Relaxed structures: Bi3Te2Se

Biaxial strain was applied to Bi3Te2Se in the (0001) plane. Positive strain is tensile. Indices refer to the conventional cell of the ordered crystal (P3m1). The atoms and the rest of the lattice relaxed, so that the only stress is the imposed one.

Bi3Te2Se (P3m1), -0.8% biaxial strain in the (0001) plane, relaxed in PBE+D3(BJ) (VASP):
{"group": "P3m1", "cell": {"a": 4.329, "c": 23.513}, "sites": [["Bi", "1a", 0, 0, 0.1173], ["Bi", "1a", 0, 0, 0.8784], ["Bi", "1b", "1/3", "2/3", 0.4726], ["Bi", "1b", "1/3", "2/3", 0.7049], ["Bi", "1c", "2/3", "1/3", 0.2917], ["Bi", "1c", "2/3", "1/3", 0.5461], ["Se", "1a", 0, 0, 0.6413], ["Se", "1b", "1/3", "2/3", 0.9409], ["Te", "1a", 0, 0, 0.3675], ["Te", "1b", "1/3", "2/3", 0.2055], ["Te", "1c", "2/3", "1/3", 0.0429], ["Te", "1c", "2/3", "1/3", 0.791]]}

Bi3Te2Se (P3m1), -1.6% biaxial strain in the (0001) plane, relaxed in PBE+D3(BJ) (VASP):
{"group": "P3m1", "cell": {"a": 4.294, "c": 23.73}, "sites": [["Bi", "1a", 0, 0, 0.1176], ["Bi", "1a", 0, 0, 0.8782], ["Bi", "1b", "1/3", "2/3", 0.4725], ["Bi", "1b", "1/3", "2/3", 0.705], ["Bi", "1c", "2/3", "1/3", 0.2916], ["Bi", "1c", "2/3", "1/3", 0.546], ["Se", "1a", 0, 0, 0.6411], ["Se", "1b", "1/3", "2/3", 0.9409], ["Te", "1a", 0, 0, 0.3674], ["Te", "1b", "1/3", "2/3", 0.2056], ["Te", "1c", "2/3", "1/3", 0.0431], ["Te", "1c", "2/3", "1/3", 0.791]]}

Bi3Te2Se (P3m1), -2.4% biaxial strain in the (0001) plane, relaxed in PBE+D3(BJ) (VASP):
{"group": "P3m1", "cell": {"a": 4.259, "c": 23.95}, "sites": [["Bi", "1a", 0, 0, 0.1179], ["Bi", "1a", 0, 0, 0.878], ["Bi", "1b", "1/3", "2/3", 0.4723], ["Bi", "1b", "1/3", "2/3", 0.7051], ["Bi", "1c", "2/3", "1/3", 0.2916], ["Bi", "1c", "2/3", "1/3", 0.5459], ["Se", "1a", 0, 0, 0.6409], ["Se", "1b", "1/3", "2/3", 0.941], ["Te", "1a", 0, 0, 0.3673], ["Te", "1b", "1/3", "2/3", 0.2057], ["Te", "1c", "2/3", "1/3", 0.0434], ["Te", "1c", "2/3", "1/3", 0.791]]}

Bi3Te2Se (P3m1), -2.4% biaxial strain in the (0001) plane, other dimensions held, relaxed in PBE+D3(BJ) (VASP):
{"group": "P3m1", "cell": {"a": 4.259, "c": 23.298}, "sites": [["Bi", "1a", 0, 0, 0.1166], ["Bi", "1a", 0, 0, 0.8791], ["Bi", "1b", "1/3", "2/3", 0.4718], ["Bi", "1b", "1/3", "2/3", 0.7046], ["Bi", "1c", "2/3", "1/3", 0.292], ["Bi", "1c", "2/3", "1/3", 0.547], ["Se", "1a", 0, 0, 0.6395], ["Se", "1b", "1/3", "2/3", 0.9431], ["Te", "1a", 0, 0, 0.3692], ["Te", "1b", "1/3", "2/3", 0.2052], ["Te", "1c", "2/3", "1/3", 0.0407], ["Te", "1c", "2/3", "1/3", 0.7913]]}
